Relaxed structures: Ta2Pb

Biaxial strain was applied to Ta2Pb in the (110) plane. Positive strain is tensile. The atoms and the rest of the lattice relaxed, so that the only stress is the imposed one.

Ta2Pb (I4/mmm), relaxed in LDA (VASP):
{"group": "I4/mmm", "cell": {"a": 3.528, "c": 9.236}, "sites": [["Pb", "2a", 0, 0, 0], ["Ta", "4e", 0, 0, 0.3215]]}

Ta2Pb (I4/mmm), relaxed in TM (VASP):
{"group": "I4/mmm", "cell": {"a": 3.557, "c": 9.271}, "sites": [["Pb", "2a", 0, 0, 0], ["Ta", "4e", 0, 0, 0.3229]]}

Ta2Pb (I4/mmm), relaxed in MS2 (VASP):
{"group": "I4/mmm", "cell": {"a": 3.543, "c": 9.267}, "sites": [["Pb", "2a", 0, 0, 0], ["Ta", "4e", 0, 0, 0.3217]]}

Ta2Pb (I4/mmm), -1.2% biaxial strain in the (110) plane, relaxed in r2SCAN (our DFT code):
{"group": "Fmmm", "cell": {"a": 4.999, "b": 5.1, "c": 9.152}, "sites": [["Pb", "4a", 0, 0, 0], ["Ta", "8i", 0, 0, 0.3244]]}

Ta2Pb (I4/mmm), -1.2% biaxial strain in the (110) plane, relaxed in PBEsol (our DFT code):
{"group": "Fmmm", "cell": {"a": 4.958, "b": 5.057, "c": 9.152}, "sites": [["Pb", "4a", 0, 0, 0], ["Ta", "8i", 0, 0, 0.3233]]}

Ta2Pb (I4/mmm), -1.2% biaxial strain in the (110) plane, relaxed in LDA (VASP):
{"group": "Fmmm", "cell": {"a": 4.93, "b": 5.029, "c": 9.125}, "sites": [["Pb", "4a", 0, 0, 0], ["Ta", "8i", 0, 0, 0.3225]]}

Ta2Pb (I4/mmm), -1.2% biaxial strain in the (110) plane, relaxed in TM (VASP):
{"group": "Fmmm", "cell": {"a": 4.97, "b": 5.068, "c": 9.16}, "sites": [["Pb", "4a", 0, 0, 0], ["Ta", "8i", 0, 0, 0.324]]}

Ta2Pb (I4/mmm), -1.2% biaxial strain in the (110) plane, relaxed in MS2 (VASP):
{"group": "Fmmm", "cell": {"a": 4.951, "b": 5.05, "c": 9.156}, "sites": [["Pb", "4a", 0, 0, 0], ["Ta", "8i", 0, 0, 0.3228]]}

Ta2Pb (I4/mmm), -1.2% biaxial strain in the (110) plane, relaxed in HSE06 (our DFT code):
{"group": "Fmmm", "cell": {"a": 4.995, "b": 5.095, "c": 9.102}, "sites": [["Pb", "4a", 0, 0, 0], ["Ta", "8i", 0, 0, 0.3249]]}

Ta2Pb (I4/mmm), -2.4% biaxial strain in the (110) plane, relaxed in r2SCAN (our DFT code):
{"group": "Fmmm", "cell": {"a": 4.938, "b": 5.141, "c": 9.041}, "sites": [["Pb", "4a", 0, 0, 0], ["Ta", "8i", 0, 0, 0.3254]]}

Ta2Pb (I4/mmm), -2.4% biaxial strain in the (110) plane, relaxed in PBEsol (our DFT code):
{"group": "Fmmm", "cell": {"a": 4.898, "b": 5.097, "c": 9.041}, "sites": [["Pb", "4a", 0, 0, 0], ["Ta", "8i", 0, 0, 0.3244]]}

Ta2Pb (I4/mmm), -2.4% biaxial strain in the (110) plane, relaxed in LDA (VASP):
{"group": "Fmmm", "cell": {"a": 4.87, "b": 5.07, "c": 9.014}, "sites": [["Pb", "4a", 0, 0, 0], ["Ta", "8i", 0, 0, 0.3237]]}

Ta2Pb (I4/mmm), -2.4% biaxial strain in the (110) plane, relaxed in TM (VASP):
{"group": "Fmmm", "cell": {"a": 4.909, "b": 5.107, "c": 9.049}, "sites": [["Pb", "4a", 0, 0, 0], ["Ta", "8i", 0, 0, 0.325]]}

Ta2Pb (I4/mmm), -2.4% biaxial strain in the (110) plane, relaxed in MS2 (VASP):
{"group": "Fmmm", "cell": {"a": 4.891, "b": 5.09, "c": 9.044}, "sites": [["Pb", "4a", 0, 0, 0], ["Ta", "8i", 0, 0, 0.324]]}

Ta2Pb (I4/mmm), -2.4% biaxial strain in the (110) plane, relaxed in HSE06 (our DFT code):
{"group": "Fmmm", "cell": {"a": 4.935, "b": 5.134, "c": 8.991}, "sites": [["Pb", "4a", 0, 0, 0], ["Ta", "8i", 0, 0, 0.3259]]}

Ta2Pb (I4/mmm), -3.6% biaxial strain in the (110) plane, relaxed in r2SCAN (our DFT code):
{"group": "Fmmm", "cell": {"a": 4.878, "b": 5.18, "c": 8.93}, "sites": [["Pb", "4a", 0, 0, 0], ["Ta", "8i", 0, 0, 0.3262]]}

Ta2Pb (I4/mmm), -3.6% biaxial strain in the (110) plane, relaxed in PBEsol (our DFT code):
{"group": "Fmmm", "cell": {"a": 4.837, "b": 5.136, "c": 8.93}, "sites": [["Pb", "4a", 0, 0, 0], ["Ta", "8i", 0, 0, 0.3253]]}

Ta2Pb (I4/mmm), -3.6% biaxial strain in the (110) plane, relaxed in LDA (VASP):
{"group": "Fmmm", "cell": {"a": 4.81, "b": 5.11, "c": 8.903}, "sites": [["Pb", "4a", 0, 0, 0], ["Ta", "8i", 0, 0, 0.3247]]}

Ta2Pb (I4/mmm), -3.6% biaxial strain in the (110) plane, relaxed in TM (VASP):
{"group": "Fmmm", "cell": {"a": 4.849, "b": 5.145, "c": 8.938}, "sites": [["Pb", "4a", 0, 0, 0], ["Ta", "8i", 0, 0, 0.3259]]}

Ta2Pb (I4/mmm), -3.6% biaxial strain in the (110) plane, relaxed in MS2 (VASP):
{"group": "Fmmm", "cell": {"a": 4.831, "b": 5.13, "c": 8.933}, "sites": [["Pb", "4a", 0, 0, 0], ["Ta", "8i", 0, 0, 0.325]]}

Ta2Pb (I4/mmm), -3.6% biaxial strain in the (110) plane, relaxed in HSE06 (our DFT code):
{"group": "Fmmm", "cell": {"a": 4.874, "b": 5.173, "c": 8.881}, "sites": [["Pb", "4a", 0, 0, 0], ["Ta", "8i", 0, 0, 0.3268]]}

Ta2Pb (I4/mmm), -3.6% biaxial strain in the (110) plane, other dimensions held, relaxed in r2SCAN (our DFT code):
{"group": "Fmmm", "cell": {"a": 4.878, "b": 5.06, "c": 8.93}, "sites": [["Pb", "4a", 0, 0, 0], ["Ta", "8i", 0, 0, 0.326]]}

Ta2Pb (I4/mmm), -3.6% biaxial strain in the (110) plane, other dimensions held, relaxed in PBEsol (our DFT code):
{"group": "Fmmm", "cell": {"a": 4.837, "b": 5.018, "c": 8.93}, "sites": [["Pb", "4a", 0, 0, 0], ["Ta", "8i", 0, 0, 0.3252]]}

Ta2Pb (I4/mmm), -3.6% biaxial strain in the (110) plane, other dimensions held, relaxed in LDA (VASP):
{"group": "Fmmm", "cell": {"a": 4.81, "b": 4.989, "c": 8.903}, "sites": [["Pb", "4a", 0, 0, 0], ["Ta", "8i", 0, 0, 0.3246]]}

Ta2Pb (I4/mmm), -3.6% biaxial strain in the (110) plane, other dimensions held, relaxed in TM (VASP):
{"group": "Fmmm", "cell": {"a": 4.849, "b": 5.03, "c": 8.938}, "sites": [["Pb", "4a", 0, 0, 0], ["Ta", "8i", 0, 0, 0.3257]]}

Ta2Pb (I4/mmm), -3.6% biaxial strain in the (110) plane, other dimensions held, relaxed in MS2 (VASP):
{"group": "Fmmm", "cell": {"a": 4.831, "b": 5.011, "c": 8.933}, "sites": [["Pb", "4a", 0, 0, 0], ["Ta", "8i", 0, 0, 0.3248]]}

Ta2Pb (I4/mmm), -3.6% biaxial strain in the (110) plane, other dimensions held, relaxed in HSE06 (our DFT code):
{"group": "Fmmm", "cell": {"a": 4.874, "b": 5.056, "c": 8.881}, "sites": [["Pb", "4a", 0, 0, 0], ["Ta", "8i", 0, 0, 0.3265]]}
